Relaxed structures: Rh3Pd

Films of Rh3Pd with (100) faces were cut to different thicknesses. Each has the bulk's composition, and bare surfaces. The in-plane lattice was held at the bulk's, and all atoms relaxed.

Rh3Pd (I4/mmm), relaxed in r2SCAN (VASP):
{"group": "I4/mmm", "cell": {"a": 3.827, "c": 7.672}, "sites": [["Pd", "2b", 0, 0, 0.5], ["Rh", "2a", 0, 0, 0], ["Rh", "4d", 0, 0.5, 0.25]]}

Rh3Pd (I4/mmm), relaxed in PBEsol (VASP):
{"group": "I4/mmm", "cell": {"a": 3.798, "c": 7.617}, "sites": [["Pd", "2b", 0, 0, 0.5], ["Rh", "2a", 0, 0, 0], ["Rh", "4d", 0, 0.5, 0.25]]}

The (100) surface of Rh3Pd (I4/mmm), 3.8 Å film, relaxed in r2SCAN (VASP):
8
Lattice="7.6715 0 0 0 3.8272 0 0 0 14.8992" pbc="T T F"
Pd 0 1.914 6.306
Rh 2.042 0 6.601
Rh 5.629 0 6.601
Rh 3.836 1.914 6.735
Rh 0 0 8.164
Rh 1.793 1.914 8.299
Rh 5.878 1.914 8.299
Pd 3.836 0 8.593

The (100) surface of Rh3Pd (I4/mmm), 3.8 Å film, relaxed in PBEsol (VASP):
8
Lattice="7.617 0 0 0 3.7983 0 0 0 14.8992" pbc="T T F"
Pd 0 1.899 6.342
Rh 2.019 0 6.602
Rh 5.598 0 6.602
Rh 3.808 1.899 6.722
Rh 0 0 8.177
Rh 1.789 1.899 8.297
Rh 5.827 1.899 8.297
Pd 3.808 0 8.557

The (100) surface of Rh3Pd (I4/mmm), 5.7 Å film, relaxed in r2SCAN (VASP):
12
Lattice="7.6715 0 0 0 3.8272 0 0 0 16.7984" pbc="T T F"
Pd 0 1.914 6.487
Rh 1.953 0 6.574
Rh 5.719 0 6.574
Rh 3.836 1.914 6.581
Rh 0 0 8.399
Pd 3.836 0 8.399
Rh 1.901 1.914 8.399
Rh 5.77 1.914 8.399
Rh 1.953 0 10.225
Rh 5.719 0 10.225
Rh 3.836 1.914 10.217
Pd 0 1.914 10.311

The (100) surface of Rh3Pd (I4/mmm), 5.7 Å film, relaxed in PBEsol (VASP):
12
Lattice="7.617 0 0 0 3.7983 0 0 0 16.7984" pbc="T T F"
Pd 0 1.899 6.51
Rh 1.937 0 6.584
Rh 5.68 0 6.584
Rh 3.808 1.899 6.592
Rh 0 0 8.399
Pd 3.808 0 8.399
Rh 1.889 1.899 8.399
Rh 5.728 1.899 8.399
Rh 1.937 0 10.215
Rh 5.68 0 10.215
Rh 3.808 1.899 10.206
Pd 0 1.899 10.289

The (100) surface of Rh3Pd (I4/mmm), 7.6 Å film, relaxed in r2SCAN (VASP):
16
Lattice="7.6715 0 0 0 3.8272 0 0 0 18.6975" pbc="T T F"
Pd 0 1.914 6.419
Rh 1.978 0 6.559
Rh 5.693 0 6.559
Rh 3.836 1.914 6.597
Rh 0 0 8.341
Rh 1.906 1.914 8.379
Rh 5.766 1.914 8.379
Pd 3.836 0 8.457
Pd 0 1.914 10.241
Rh 1.93 0 10.319
Rh 5.742 0 10.319
Rh 3.836 1.914 10.357
Rh 0 0 12.1
Rh 1.858 1.914 12.139
Rh 5.814 1.914 12.139
Pd 3.836 0 12.279

The (100) surface of Rh3Pd (I4/mmm), 7.6 Å film, relaxed in PBEsol (VASP):
16
Lattice="7.617 0 0 0 3.7983 0 0 0 18.6975" pbc="T T F"
Pd 0 1.899 6.457
Rh 1.957 0 6.577
Rh 5.659 0 6.577
Rh 3.808 1.899 6.612
Rh 0 0 8.356
Rh 1.892 1.899 8.387
Rh 5.725 1.899 8.387
Pd 3.808 0 8.452
Pd 0 1.899 10.245
Rh 1.917 0 10.311
Rh 5.7 0 10.311
Rh 3.808 1.899 10.342
Rh 0 0 12.085
Rh 1.851 1.899 12.12
Rh 5.766 1.899 12.12
Pd 3.808 0 12.24
